Relaxed structures: Bi3O4Br

In Bi3O4Br, one Bi atom in 12 (8-fold site) was replaced by Ge, Cd or Pb. All runs used one cell of 32 atoms, in which the atoms and the lattice relaxed.

Ge substituting for Bi (8-fold site) in Bi3O4Br (P4/mmm), 1 in 12, spin-polarized, relaxed in r2SCAN (VASP):
{"group": "I4mm", "cell": {"a": 7.877, "c": 18.928}, "sites": [["Bi", "2a", 0, 0, 0.4964], ["Bi", "4b", 0, 0.5, 0.4874], ["Bi", "8c", 0.2441, 0.2441, 0.637], ["Bi", "8c", 0.2475, 0.2475, 0.8616], ["Br", "2a", 0, 0, 0.2516], ["Br", "2a", 0, 0, 0.7513], ["Br", "4b", 0, 0.5, 0.2445], ["Ge", "2a", 0, 0, 0.044], ["O", "8d", 0, 0.2286, 0.0798], ["O", "8d", 0, 0.2458, 0.4218], ["O", "8d", 0, 0.2539, 0.5804], ["O", "8d", 0, 0.2675, 0.9143]]}

Ge substituting for Bi (8-fold site) in Bi3O4Br (P4/mmm), 1 in 12, spin-polarized, relaxed in PBEsol (VASP):
{"group": "I4mm", "cell": {"a": 7.848, "c": 18.53}, "sites": [["Bi", "2a", 0, 0, 0.4966], ["Bi", "4b", 0, 0.5, 0.4889], ["Bi", "8c", 0.2447, 0.2447, 0.6396], ["Bi", "8c", 0.2471, 0.2471, 0.8596], ["Br", "2a", 0, 0, 0.2503], ["Br", "2a", 0, 0, 0.7501], ["Br", "4b", 0, 0.5, 0.2442], ["Ge", "2a", 0, 0, 0.0423], ["O", "8d", 0, 0.2296, 0.0797], ["O", "8d", 0, 0.2461, 0.4205], ["O", "8d", 0, 0.2548, 0.5813], ["O", "8d", 0, 0.2644, 0.9145]]}

Cd substituting for Bi (8-fold site) in Bi3O4Br (P4/mmm), 1 in 12, relaxed in r2SCAN (VASP):
{"group": "I4/mmm", "cell": {"a": 7.852, "c": 18.627}, "sites": [["Bi", "2b", 0, 0, 0.5], ["Bi", "4c", 0, 0.5, 0], ["Bi", "16m", 0.2464, 0.2464, 0.1359], ["Br", "4d", 0, 0.5, 0.25], ["Br", "4e", 0, 0, 0.2488], ["Cd", "2a", 0, 0, 0], ["O", "16n", 0, 0.2502, 0.077], ["O", "16n", 0, 0.2518, 0.4221]]}

Cd substituting for Bi (8-fold site) in Bi3O4Br (P4/mmm), 1 in 12, relaxed in PBEsol (VASP):
{"group": "I4/mmm", "cell": {"a": 7.821, "c": 18.314}, "sites": [["Bi", "2b", 0, 0, 0.5], ["Bi", "4c", 0, 0.5, 0], ["Bi", "16m", 0.2464, 0.2464, 0.1383], ["Br", "4d", 0, 0.5, 0.25], ["Br", "4e", 0, 0, 0.2491], ["Cd", "2a", 0, 0, 0], ["O", "16n", 0, 0.2497, 0.0778], ["O", "16n", 0, 0.2517, 0.421]]}

Pb substituting for Bi (8-fold site) in Bi3O4Br (P4/mmm), 1 in 12, spin-polarized, relaxed in r2SCAN (VASP):
{"group": "I4/mmm", "cell": {"a": 7.892, "c": 18.712}, "sites": [["Bi", "2b", 0, 0, 0.5], ["Bi", "4c", 0, 0.5, 0], ["Bi", "16m", 0.2498, 0.2498, 0.137], ["Br", "4d", 0, 0.5, 0.25], ["Br", "4e", 0, 0, 0.2501], ["O", "16n", 0, 0.2498, 0.0794], ["O", "16n", 0, 0.2501, 0.4207], ["Pb", "2a", 0, 0, 0]]}

Pb substituting for Bi (8-fold site) in Bi3O4Br (P4/mmm), 1 in 12, spin-polarized, relaxed in PBEsol (VASP):
{"group": "I4/mmm", "cell": {"a": 7.862, "c": 18.392}, "sites": [["Bi", "2b", 0, 0, 0.5], ["Bi", "4c", 0, 0.5, 0], ["Bi", "16m", 0.2498, 0.2498, 0.1394], ["Br", "4d", 0, 0.5, 0.25], ["Br", "4e", 0, 0, 0.2502], ["O", "16n", 0, 0.2498, 0.0805], ["O", "16n", 0, 0.2501, 0.4196], ["Pb", "2a", 0, 0, 0]]}
